Relaxed structures: Au6Cu5In

The outermost plane of Au on both faces of a (001) film of Au6Cu5In was replaced by Ni, Ag or Pt. The film has 24 atoms in its cell. They relaxed, at the in-plane lattice that an earlier step gave it.

A (001) film of Au6Cu5In, about 13 Å thick ({110} on the underlying cubic axes), relaxed in PBEsol:
24
Lattice="4.4727 0 0 0 6.0669 0 0 0 24.2745" pbc="T T F"
Au 1.719 1.448 6.546
Au 1.719 4.619 6.546
Cu 3.985 0 6.639
Cu 3.955 3.033 6.687
Au 3.62 1.428 8.836
In 1.383 3.033 8.808
Au 3.62 4.638 8.836
Cu 1.375 0 8.856
Cu 3.12 0 10.972
Cu 3.168 3.033 11.003
Au 0.905 1.482 11.14
Au 0.905 4.585 11.14
Au 2.994 1.482 13.134
Au 2.994 4.585 13.134
Cu 0.779 0 13.302
Cu 0.731 3.033 13.272
Cu 2.524 0 15.419
Au 0.28 1.428 15.439
Au 0.28 4.638 15.439
In 2.516 3.033 15.467
Cu 4.387 0 17.635
Cu 4.417 3.033 17.588
Au 2.18 1.448 17.729
Au 2.18 4.619 17.729

A (001) film of Au6Cu5In, about 13 Å thick ({110} on the underlying cubic axes), relaxed in r2SCAN:
24
Lattice="4.4727 0 0 0 6.0669 0 0 0 24.2745" pbc="T T F"
Au 1.703 1.454 6.418
Au 1.703 4.613 6.418
Cu 3.964 0 6.583
Cu 3.934 3.033 6.615
In 1.386 3.033 8.715
Cu 1.376 0 8.779
Au 3.615 1.429 8.813
Au 3.615 4.638 8.813
Cu 3.166 0 10.991
Cu 3.2 3.033 11.014
Au 0.945 1.489 11.104
Au 0.945 4.578 11.104
Au 2.955 1.489 13.171
Au 2.955 4.578 13.171
Cu 0.733 0 13.284
Cu 0.7 3.033 13.261
Cu 2.523 0 15.495
Au 0.284 1.429 15.462
Au 0.284 4.638 15.462
In 2.514 3.033 15.559
Cu 4.408 0 17.692
Cu 4.438 3.033 17.66
Au 2.196 1.454 17.857
Au 2.196 4.613 17.857

A (001) film of Au6Cu5In, about 13 Å thick ({110} on the underlying cubic axes), with Ni for the outermost Au, relaxed in PBEsol:
24
Lattice="4.4727 0 0 0 6.0669 0 0 0 24.1765" pbc="T T F"
Cu 4.275 0 6.793
Ni 2.024 1.178 6.807
Cu 3.69 3.033 6.758
Ni 2.024 4.889 6.807
In 1.322 3.033 8.411
Cu 1.34 0 8.832
Au 3.569 1.44 8.926
Au 3.569 4.627 8.926
Au 1.092 1.538 10.966
Au 1.092 4.529 10.966
Cu 3.313 0 11.116
Cu 3.331 3.033 11.065
Cu 0.586 0 13.06
Cu 0.569 3.033 13.111
Au 2.808 1.538 13.211
Au 2.808 4.529 13.211
Cu 2.56 0 15.344
Au 0.331 1.44 15.251
Au 0.331 4.627 15.251
In 2.578 3.033 15.766
Cu 4.098 0 17.383
Ni 1.876 1.178 17.369
Cu 0.21 3.033 17.419
Ni 1.876 4.889 17.369

A (001) film of Au6Cu5In, about 13 Å thick ({110} on the underlying cubic axes), with Ni for the outermost Au, relaxed in r2SCAN:
24
Lattice="4.4727 0 0 0 6.0669 0 0 0 24.1765" pbc="T T F"
Cu 4.298 0 6.728
Ni 2.05 1.172 6.737
Cu 3.689 3.033 6.675
Ni 2.05 4.895 6.737
In 1.327 3.033 8.324
Cu 1.35 0 8.78
Au 3.575 1.446 8.886
Au 3.575 4.621 8.886
Au 1.093 1.536 10.948
Au 1.093 4.531 10.948
Cu 3.315 0 11.102
Cu 3.331 3.033 11.058
Cu 0.584 0 13.074
Cu 0.569 3.033 13.119
Au 2.807 1.536 13.228
Au 2.807 4.531 13.228
Au 0.324 1.446 15.291
Au 0.324 4.621 15.291
Cu 2.549 0 15.397
In 2.573 3.033 15.853
Cu 4.074 0 17.448
Ni 1.849 1.172 17.44
Ni 1.849 4.895 17.44
Cu 0.211 3.033 17.502

A (001) film of Au6Cu5In, about 13 Å thick ({110} on the underlying cubic axes), with Ag for the outermost Au, relaxed in PBEsol:
24
Lattice="4.4727 0 0 0 6.0669 0 0 0 24.1765" pbc="T T F"
Ag 1.815 1.468 6.438
Ag 1.815 4.599 6.438
Cu 4.099 0 6.66
Cu 4.046 3.033 6.678
Cu 1.322 0 8.794
Au 3.56 1.429 8.768
In 1.332 3.033 8.767
Au 3.56 4.638 8.768
Cu 3.076 0 10.911
Cu 3.127 3.033 10.943
Au 0.865 1.481 11.098
Au 0.865 4.586 11.098
Au 3.034 1.481 13.078
Au 3.034 4.586 13.078
Cu 0.772 3.033 13.234
Cu 0.823 0 13.265
Cu 2.577 0 15.382
Au 0.34 1.429 15.408
In 2.567 3.033 15.409
Au 0.34 4.638 15.408
Cu 4.273 0 17.517
Cu 4.326 3.033 17.499
Ag 2.085 1.468 17.739
Ag 2.085 4.599 17.739

A (001) film of Au6Cu5In, about 13 Å thick ({110} on the underlying cubic axes), with Ag for the outermost Au, relaxed in r2SCAN:
24
Lattice="4.4727 0 0 0 6.0669 0 0 0 24.1765" pbc="T T F"
Ag 1.827 1.477 6.312
Ag 1.827 4.59 6.312
Cu 4.112 0 6.585
Cu 4.061 3.033 6.601
Cu 1.322 0 8.747
Au 3.557 1.428 8.709
In 1.331 3.033 8.717
Au 3.557 4.639 8.709
Cu 3.076 0 10.887
Cu 3.123 3.033 10.923
Au 0.863 1.484 11.09
Au 0.863 4.583 11.09
Au 3.037 1.484 13.086
Au 3.037 4.583 13.086
Cu 0.823 0 13.29
Cu 0.776 3.033 13.253
Cu 2.577 0 15.43
Au 0.342 1.428 15.467
In 2.568 3.033 15.46
Au 0.342 4.639 15.467
Cu 4.26 0 17.591
Cu 4.311 3.033 17.576
Ag 2.073 1.477 17.865
Ag 2.073 4.59 17.865

A (001) film of Au6Cu5In, about 13 Å thick ({110} on the underlying cubic axes), with Pt for the outermost Au, relaxed in PBEsol:
24
Lattice="4.4727 0 0 0 6.0669 0 0 0 24.1765" pbc="T T F"
Cu 3.565 0 6.485
Cu 3.564 3.033 6.571
Pt 1.325 1.408 6.736
Pt 1.325 4.659 6.736
Au 3.526 1.427 8.682
Au 3.526 4.64 8.682
In 1.284 3.033 8.84
Cu 1.279 0 8.933
Cu 3.079 0 10.851
Cu 3.127 3.033 10.872
Au 0.847 1.487 11.139
Au 0.847 4.58 11.139
Au 3.053 1.487 13.037
Au 3.053 4.58 13.037
Cu 0.821 0 13.325
Cu 0.773 3.033 13.305
Cu 2.621 0 15.243
In 2.616 3.033 15.336
Au 0.373 1.427 15.495
Au 0.373 4.64 15.495
Pt 2.575 1.408 17.44
Pt 2.575 4.659 17.44
Cu 0.335 3.033 17.605
Cu 0.335 0 17.692

A (001) film of Au6Cu5In, about 13 Å thick ({110} on the underlying cubic axes), with Pt for the outermost Au, relaxed in r2SCAN:
24
Lattice="4.4727 0 0 0 6.0669 0 0 0 24.1765" pbc="T T F"
Cu 3.598 0 6.424
Cu 3.599 3.033 6.505
Pt 1.356 1.418 6.66
Pt 1.356 4.649 6.66
Au 3.543 1.427 8.649
Au 3.543 4.64 8.649
In 1.302 3.033 8.783
Cu 1.298 0 8.873
Cu 3.087 0 10.846
Cu 3.131 3.033 10.866
Au 0.856 1.489 11.116
Au 0.856 4.578 11.116
Au 3.043 1.489 13.061
Au 3.043 4.578 13.061
Cu 0.812 0 13.331
Cu 0.769 3.033 13.31
Cu 2.601 0 15.303
In 2.598 3.033 15.394
Au 0.356 1.427 15.528
Au 0.356 4.64 15.528
Pt 2.543 1.418 17.516
Pt 2.543 4.649 17.516
Cu 0.3 3.033 17.671
Cu 0.301 0 17.753
